Relaxed structures: Nb3ReS4Se4

Biaxial strain was applied to Nb3ReS4Se4 in the (0001) plane. Positive strain is tensile. Indices refer to the conventional cell of the ordered crystal (P3m1). The atoms and the rest of the lattice relaxed, so that the only stress is the imposed one.

Nb3ReS4Se4 (P3m1), unstable to distortion according to a learned potential, relaxed in r2SCAN+D3(BJ) (VASP):
{"group": "P3m1", "cell": {"a": 3.374, "c": 24.691}, "sites": [["Nb", "1b", "1/3", "2/3", 0.6329], ["Nb", "1c", "2/3", "1/3", 0.3665], ["Nb", "1c", "2/3", "1/3", 0.873], ["Re", "1b", "1/3", "2/3", 0.1224], ["S", "1b", "1/3", "2/3", 0.305], ["S", "1b", "1/3", "2/3", 0.8125], ["S", "1c", "2/3", "1/3", 0.0658], ["S", "1c", "2/3", "1/3", 0.6936], ["Se", "1b", "1/3", "2/3", 0.4355], ["Se", "1b", "1/3", "2/3", 0.9426], ["Se", "1c", "2/3", "1/3", 0.187], ["Se", "1c", "2/3", "1/3", 0.5633]]}

Nb3ReS4Se4 (P3m1), -2% biaxial strain in the (0001) plane, relaxed in r2SCAN+D3(BJ) (VASP):
{"group": "P3m1", "cell": {"a": 3.307, "c": 24.826}, "sites": [["Nb", "1b", "1/3", "2/3", 0.6323], ["Nb", "1c", "2/3", "1/3", 0.3661], ["Nb", "1c", "2/3", "1/3", 0.8735], ["Re", "1b", "1/3", "2/3", 0.1228], ["S", "1b", "1/3", "2/3", 0.3039], ["S", "1b", "1/3", "2/3", 0.8123], ["S", "1c", "2/3", "1/3", 0.0654], ["S", "1c", "2/3", "1/3", 0.6938], ["Se", "1b", "1/3", "2/3", 0.4356], ["Se", "1b", "1/3", "2/3", 0.9436], ["Se", "1c", "2/3", "1/3", 0.1885], ["Se", "1c", "2/3", "1/3", 0.5623]]}

Nb3ReS4Se4 (P3m1), -2% biaxial strain in the (0001) plane, relaxed in PBE+D3(BJ) (GPAW):
{"group": "P3m1", "cell": {"a": 3.273, "c": 24.251}, "sites": [["Nb", "1b", "1/3", "2/3", 0.6321], ["Nb", "1c", "2/3", "1/3", 0.366], ["Nb", "1c", "2/3", "1/3", 0.8733], ["Re", "1b", "1/3", "2/3", 0.1229], ["S", "1b", "1/3", "2/3", 0.3016], ["S", "1b", "1/3", "2/3", 0.8099], ["S", "1c", "2/3", "1/3", 0.063], ["S", "1c", "2/3", "1/3", 0.6956], ["Se", "1b", "1/3", "2/3", 0.4379], ["Se", "1b", "1/3", "2/3", 0.9458], ["Se", "1c", "2/3", "1/3", 0.1924], ["Se", "1c", "2/3", "1/3", 0.5596]]}

Nb3ReS4Se4 (P3m1), -1% biaxial strain in the (0001) plane, relaxed in r2SCAN+D3(BJ) (VASP):
{"group": "P3m1", "cell": {"a": 3.34, "c": 24.764}, "sites": [["Nb", "1b", "1/3", "2/3", 0.6326], ["Nb", "1c", "2/3", "1/3", 0.3664], ["Nb", "1c", "2/3", "1/3", 0.8732], ["Re", "1b", "1/3", "2/3", 0.1226], ["S", "1b", "1/3", "2/3", 0.3045], ["S", "1b", "1/3", "2/3", 0.8124], ["S", "1c", "2/3", "1/3", 0.0657], ["S", "1c", "2/3", "1/3", 0.6936], ["Se", "1b", "1/3", "2/3", 0.4356], ["Se", "1b", "1/3", "2/3", 0.943], ["Se", "1c", "2/3", "1/3", 0.1877], ["Se", "1c", "2/3", "1/3", 0.5628]]}

Nb3ReS4Se4 (P3m1), -1% biaxial strain in the (0001) plane, relaxed in PBE+D3(BJ) (GPAW):
{"group": "P3m1", "cell": {"a": 3.307, "c": 24.18}, "sites": [["Nb", "1b", "1/3", "2/3", 0.6324], ["Nb", "1c", "2/3", "1/3", 0.3663], ["Nb", "1c", "2/3", "1/3", 0.8728], ["Re", "1b", "1/3", "2/3", 0.1228], ["S", "1b", "1/3", "2/3", 0.3022], ["S", "1b", "1/3", "2/3", 0.8099], ["S", "1c", "2/3", "1/3", 0.0635], ["S", "1c", "2/3", "1/3", 0.6956], ["Se", "1b", "1/3", "2/3", 0.4379], ["Se", "1b", "1/3", "2/3", 0.9451], ["Se", "1c", "2/3", "1/3", 0.1913], ["Se", "1c", "2/3", "1/3", 0.5602]]}

Nb3ReS4Se4 (P3m1), +1% biaxial strain in the (0001) plane, relaxed in r2SCAN+D3(BJ) (VASP):
{"group": "P3m1", "cell": {"a": 3.408, "c": 24.626}, "sites": [["Nb", "1b", "1/3", "2/3", 0.6333], ["Nb", "1c", "2/3", "1/3", 0.3667], ["Nb", "1c", "2/3", "1/3", 0.8726], ["Re", "1b", "1/3", "2/3", 0.1222], ["S", "1b", "1/3", "2/3", 0.3055], ["S", "1b", "1/3", "2/3", 0.8125], ["S", "1c", "2/3", "1/3", 0.0658], ["S", "1c", "2/3", "1/3", 0.6936], ["Se", "1b", "1/3", "2/3", 0.4354], ["Se", "1b", "1/3", "2/3", 0.9421], ["Se", "1c", "2/3", "1/3", 0.1865], ["Se", "1c", "2/3", "1/3", 0.5638]]}

Nb3ReS4Se4 (P3m1), +1% biaxial strain in the (0001) plane, relaxed in PBE+D3(BJ) (GPAW):
{"group": "P3m1", "cell": {"a": 3.374, "c": 24.068}, "sites": [["Nb", "1b", "1/3", "2/3", 0.6332], ["Nb", "1c", "2/3", "1/3", 0.3668], ["Nb", "1c", "2/3", "1/3", 0.8721], ["Re", "1b", "1/3", "2/3", 0.1224], ["S", "1b", "1/3", "2/3", 0.3035], ["S", "1b", "1/3", "2/3", 0.8101], ["S", "1c", "2/3", "1/3", 0.0641], ["S", "1c", "2/3", "1/3", 0.6953], ["Se", "1b", "1/3", "2/3", 0.4378], ["Se", "1b", "1/3", "2/3", 0.9439], ["Se", "1c", "2/3", "1/3", 0.1896], ["Se", "1c", "2/3", "1/3", 0.5613]]}

Nb3ReS4Se4 (P3m1), +2% biaxial strain in the (0001) plane, relaxed in r2SCAN+D3(BJ) (VASP):
{"group": "P3m1", "cell": {"a": 3.442, "c": 24.55}, "sites": [["Nb", "1b", "1/3", "2/3", 0.6337], ["Nb", "1c", "2/3", "1/3", 0.367], ["Nb", "1c", "2/3", "1/3", 0.872], ["Re", "1b", "1/3", "2/3", 0.1221], ["S", "1b", "1/3", "2/3", 0.3061], ["S", "1b", "1/3", "2/3", 0.8123], ["S", "1c", "2/3", "1/3", 0.066], ["S", "1c", "2/3", "1/3", 0.6936], ["Se", "1b", "1/3", "2/3", 0.4356], ["Se", "1b", "1/3", "2/3", 0.9413], ["Se", "1c", "2/3", "1/3", 0.186], ["Se", "1c", "2/3", "1/3", 0.5643]]}

Nb3ReS4Se4 (P3m1), +2% biaxial strain in the (0001) plane, relaxed in PBE+D3(BJ) (GPAW):
{"group": "P3m1", "cell": {"a": 3.407, "c": 24.018}, "sites": [["Nb", "1b", "1/3", "2/3", 0.6333], ["Nb", "1c", "2/3", "1/3", 0.367], ["Nb", "1c", "2/3", "1/3", 0.8718], ["Re", "1b", "1/3", "2/3", 0.1224], ["S", "1b", "1/3", "2/3", 0.304], ["S", "1b", "1/3", "2/3", 0.8104], ["S", "1c", "2/3", "1/3", 0.0644], ["S", "1c", "2/3", "1/3", 0.695], ["Se", "1b", "1/3", "2/3", 0.4376], ["Se", "1b", "1/3", "2/3", 0.9435], ["Se", "1c", "2/3", "1/3", 0.189], ["Se", "1c", "2/3", "1/3", 0.5617]]}

Nb3ReS4Se4 (P3m1), +2% biaxial strain in the (0001) plane, other dimensions held, relaxed in r2SCAN+D3(BJ) (VASP):
{"group": "P3m1", "cell": {"a": 3.442, "c": 24.691}, "sites": [["Nb", "1b", "1/3", "2/3", 0.6338], ["Nb", "1c", "2/3", "1/3", 0.3669], ["Nb", "1c", "2/3", "1/3", 0.872], ["Re", "1b", "1/3", "2/3", 0.1222], ["S", "1b", "1/3", "2/3", 0.3063], ["S", "1b", "1/3", "2/3", 0.8125], ["S", "1c", "2/3", "1/3", 0.0664], ["S", "1c", "2/3", "1/3", 0.6934], ["Se", "1b", "1/3", "2/3", 0.4351], ["Se", "1b", "1/3", "2/3", 0.941], ["Se", "1c", "2/3", "1/3", 0.1858], ["Se", "1c", "2/3", "1/3", 0.5648]]}

Nb3ReS4Se4 (P3m1), +2% biaxial strain in the (0001) plane, other dimensions held, relaxed in PBE+D3(BJ) (GPAW):
{"group": "P3m1", "cell": {"a": 3.407, "c": 24.128}, "sites": [["Nb", "1b", "1/3", "2/3", 0.6333], ["Nb", "1c", "2/3", "1/3", 0.367], ["Nb", "1c", "2/3", "1/3", 0.8718], ["Re", "1b", "1/3", "2/3", 0.1225], ["S", "1b", "1/3", "2/3", 0.3043], ["S", "1b", "1/3", "2/3", 0.8105], ["S", "1c", "2/3", "1/3", 0.0647], ["S", "1c", "2/3", "1/3", 0.6947], ["Se", "1b", "1/3", "2/3", 0.4374], ["Se", "1b", "1/3", "2/3", 0.9431], ["Se", "1c", "2/3", "1/3", 0.1888], ["Se", "1c", "2/3", "1/3", 0.5619]]}
